PbZn2N2 (P-3m1)

This crystal was built from SrZn2N2 (P-3m1) by replacing Sr by Pb.

PBE: plane-wave DFT (VASP), gave the structure
HSE06+D3(BJ): hybrid DFT (VASP), at the PBE geometry
PET-OMAD-S: machine-learned potential, relaxed for itself
r2SCAN: meta-GGA DFT (VASP), relaxed for itself

Computing times, on virtual CPUs of a shared server
Method | k-points | One run
PBE (VASP) | 8×8×4 | 39 s on 1 CPU
r2SCAN (VASP) | 8×8×4 | 2.4 min on 1 CPU
HSE06+D3(BJ) (VASP) | 5×5×2 | 4.4 min on 2 CPUs
PET-OMAD-S | n/a | under 1 s on 1 CPU
One run is the wall time to compute the 5-atom cell from scratch, at fixed geometry with those k-points, plus any analysis of its bands, orbitals and charges, which differs between methods.

A machine-learned potential finds that this structure, once disturbed, distorts and gains at least 33 meV per atom. Spin-orbit coupling is left out of the properties listed below, though the crystal holds Pb.

The crystal is trigonal, P-3m1 (No. 164), with a = 3.546 Å, c = 6.568 Å. Its sites are N 2d (1/3, 2/3, 0.207); Zn 2d (2/3, 1/3, 0.138); Pb 1b (0, 0, 1/2).

Band gap (eV): PBE gives 0.00, HSE06+D3(BJ) gives 0.19, r2SCAN gives 0.00
Formation energy (eV/atom): PBE gives 0.368, PET-OMAD-S gives 0.258, r2SCAN gives 0.245
Volume per atom (Å³): PBE gives 14.30, PET-OMAD-S gives 13.63, r2SCAN gives 13.87
Bulk modulus (GPa): PBE gives 109, PET-OMAD-S gives 115
Shear modulus (GPa): PBE gives 50, PET-OMAD-S gives 50
Debye temperature from elasticity (K): PBE gives 331, PET-OMAD-S gives 331
Highest TO phonon at Γ (cm⁻¹): PBE gives 347, PET-OMAD-S gives 393

It has no band gap in PBE.

At 0 K, PBE finds it unstable, with imaginary vibration at the zone centre (down to 105i cm⁻¹). In PBE it is unstable against its elements.